Computed properties of MgInF5 (C2/c)

The starting structure is a calculated one from the Alexandria database (agm005781035).

How was it computed?
VASP relaxed the cell in r2SCAN, with PBE PAW potentials (F, Mg, In_d), a 520 eV cutoff, Gaussian smearing of 0.02 eV. A copy was also relaxed with the hybrid HSE06 (VASP) and PBEsol (VASP).

Computing times, on virtual CPUs of a shared Intel Xeon server
Method | k-points | One run
r2SCAN (VASP) | 6×6×4 | not given
r2SCAN (GPAW) | 6×6×4 | 6.3 min on 8 CPUs
PBEsol (VASP) | 6×6×4 | not given
HLE17 (VASP) | 6×6×4 | not given
HSE06 (VASP) | 3×3×2 | not given
Hartree-Fock (VASP) | 3×3×2 | not given
RPA@r2SCAN (VASP) | n/a | not given
One run is the wall time to compute the 14-atom cell from scratch, at fixed geometry with those k-points, plus any analysis of its bands, orbitals and charges, which differs between methods. Semilocal runs correct the energies, forces and stresses of HSE06 (VASP) for a coarse k-mesh, and a single run's time leaves them out. The RPA's time for a cell covers about twenty starts of its program, on the primitive cell and several k-meshes, which count as one run.

The HSE06 k-mesh is coarse, which can put its gap about 0.05 eV off.

Where are the atoms?
The crystal is monoclinic (C2/c). Its primitive cell in extended XYZ format, in Å:
14
Lattice="4.3272 -3.1852 0.0157 4.3272 3.1852 0.0157 -3.0255 0 6.6086" pbc="T T T"
F 3.571 -2.508 1.668
F 2.058 2.508 4.972
F 1.562 -1.213 6.377
F 4.067 1.213 0.263
F 2.554 -1.213 3.568
F 3.075 1.213 3.072
F 0.206 0.256 4.177
F 5.423 -0.256 2.463
F 3.91 0.256 5.767
F 1.719 -0.256 0.873
Mg 0 0 0
Mg -1.513 0 3.304
In 3.571 -0.34 1.668
In 2.058 0.34 4.972

What does the calculation predict?
Property | r2SCAN | HSE06 | PBEsol
Band gap (eV) | 5.54 | 6.99 | 4.54
Formation energy (eV/atom) | −3.246 | −3.086 | −2.943
Volume per atom (Å³) | 13.03 | 13.21 | 13.16
Harmonic-mean electron mass (m_e) | 0.574 | n/a | 0.552

In r2SCAN the gap is direct; the valence edge is mainly F p. Hartree-Fock typically makes a semiconductor's gap 5.9 eV too wide. Hartree-Fock in the program VASP disagrees on the band gap, giving 17.42 eV.

What is known of its stability?
At 0 K, the machine-learned potential MACE-MPA-0 finds no imaginary vibration in a supercell of 56 atoms. The RPA's numerical error is about 5 meV per atom in a crystal with a clear gap and 15 in one without, or at times three times that, so it doesn't resolve smaller differences. In RPA@r2SCAN (VASP), at the r2SCAN geometry, this crystal's formation energy from the elements is −3.145 eV/atom.